BaCa7Zn4S12 (Pm)

This crystal was modelled from Sr2ZnS3 (Pnma) by replacing 12.5% of the Sr by Ba in an ordered pattern, then replacing Sr by Ca.

The geometry is from PBE (VASP, 450 eV cutoff) under symmetry constraints. Single-point runs followed with the hybrid HSE06@PBE (GPAW). Values from the machine-learned potential PET-OMat-S follow a separate relaxation.

Computing times, on virtual CPUs of a shared server
Method | k-points | One run
PBE (VASP) | 3×5×1 | not given
revTPSS (VASP) | 3×5×1 | not given
HSE06@PBE (GPAW) | 1×3×1 | 3.8 min on 6 CPUs
PET-OMat-S | n/a | under 1 s on 1 CPU
One run is the wall time to compute the 24-atom cell from scratch, at fixed geometry with those k-points, plus any analysis of its bands, orbitals and charges, which differs between methods.

The formation energy's elemental references include the S8 molecule.

The crystal is monoclinic (Pm). Its primitive cell in extended XYZ format, in Å:
24
Lattice="8.3017 0 0.026 0 3.9456 0 0.0507 0 16.3382" pbc="T T T"
S 5.595 2.959 3.834
S 2.657 0.986 12.573
S 6.89 0.986 11.785
S 1.5 2.959 4.588
S 8.217 0.986 1.789
S 0.27 2.959 14.665
S 4.408 2.959 9.752
S 3.936 0.986 6.639
S 7.281 2.959 7.066
S 1.081 0.986 9.291
S 5.152 0.986 14.882
S 3.076 2.959 1.156
Zn 5.153 2.959 6.138
Zn 3.19 0.986 10.285
Zn 7.356 0.986 14.083
Zn 1.076 2.959 2.276
Ba 6.093 2.959 0.68
Ca 2.265 0.986 15.664
Ca 6.427 0.986 8.881
Ca 1.958 2.959 7.533
Ca 7.626 0.986 4.709
Ca 0.725 2.959 11.672
Ca 4.828 2.959 12.674
Ca 3.469 0.986 3.752

Property | Method and value
Band gap (eV) | PBE gives 2.31, HSE06@PBE gives 3.48
Formation energy (eV/atom) | PBE gives −1.597, PET-OMat-S gives −1.608
Volume per atom (Å³) | PBE gives 22.30, PET-OMat-S gives 22.32
Bulk modulus (GPa) | PET-OMat-S gives 49

In PBE the gap is direct; the valence edge is mainly S p; the conduction edge is mainly Ca d and Ba d.

At 0 K, PET-OMat-S finds no imaginary vibration in a supercell of 48 atoms.